Relaxed structures: LiAlS2

Films of LiAlS2 with (11-20) faces were cut to different thicknesses. Each has the bulk's composition, and bare surfaces. Indices refer to the conventional cell of the ordered crystal (R3m). The in-plane lattice was held at the bulk's, and all atoms relaxed.

The (11-20) surface of LiAlS2 (R3m), 5.6 Å film, relaxed in PBEsol (GPAW):
12
Lattice="6.7716 -0.0002 0 -2.0875 6.1688 0 0 0 16.7615" pbc="T T F"
S 5.555 0.854 6.152
S 1.205 3.756 6.506
Li 5.534 3.178 6.608
Al 1.84 5.858 6.836
Li 6.575 0.312 8.381
S 2.434 0.681 8.381
Al 2.331 3.074 8.381
S 4.253 4.109 8.381
Al 1.84 5.858 9.926
Li 5.534 3.178 10.154
S 1.205 3.756 10.255
S 5.555 0.854 10.609

The (11-20) surface of LiAlS2 (R3m), 7.5 Å film, relaxed in PBEsol (GPAW):
16
Lattice="6.7716 -0.0002 0 -2.0875 6.1688 0 0 0 18.6422" pbc="T T F"
S 5.52 0.769 6.035
S 1.208 3.866 6.62
Li 5.635 3.009 6.72
Al 1.78 5.991 6.94
Li 6.605 0.114 8.124
Al 2.445 3.135 8.337
S 2.301 0.769 8.353
S 4.444 3.937 8.5
S 5.488 0.853 10.142
Al 3.488 0.051 10.305
S 1.257 3.853 10.29
Li 5.561 3.198 10.518
Al 2.823 2.906 11.702
Li 4.591 6.094 11.923
S 2.251 0.781 12.022
S 4.477 3.853 12.607

The (11-20) surface of LiAlS2 (R3m), 9.4 Å film, relaxed in PBEsol (GPAW):
20
Lattice="6.7716 -0.0002 0 -2.0875 6.1688 0 0 0 20.5229" pbc="T T F"
S 5.521 0.75 6.022
Li 5.586 3.032 6.523
S 1.182 3.807 6.623
Al 1.822 5.906 6.93
Li 6.617 0.172 8.157
S 4.429 3.985 8.285
S 2.37 0.741 8.398
Al 2.458 3.119 8.35
Al 3.593 0.015 10.261
S 5.592 0.824 10.261
Li 5.471 3.203 10.261
S 1.258 3.823 10.261
S 2.37 0.741 12.125
Al 2.458 3.119 12.173
S 4.429 3.985 12.238
Li 6.617 0.172 12.365
Al 1.822 5.906 13.593
S 1.182 3.807 13.9
Li 5.586 3.032 14
S 5.521 0.75 14.501

The (11-20) surface of LiAlS2 (R3m), 11.3 Å film, relaxed in PBEsol (GPAW):
24
Lattice="6.7716 -0.0002 0 -2.0875 6.1688 0 0 0 22.4037" pbc="T T F"
S 5.5 0.738 5.96
Li 5.621 2.989 6.569
S 1.184 3.873 6.703
Al 1.819 5.982 6.989
Li 6.666 0.093 8.008
S 4.48 3.929 8.347
S 2.323 0.782 8.412
Al 2.475 3.146 8.384
S 5.571 0.755 10.051
Al 3.555 0.052 10.285
Li 5.505 3.106 10.316
S 1.251 3.856 10.316
Li 6.548 0.022 12.087
S 2.295 0.771 12.087
Al 2.511 3.136 12.119
S 4.528 3.839 12.352
Al 3.519 0.062 14.019
S 1.279 3.866 13.992
S 5.523 0.845 14.056
Li 5.622 3.177 14.396
Al 2.863 2.898 15.415
S 2.227 0.789 15.701
Li 4.577 6.073 15.835
S 4.456 3.822 16.443
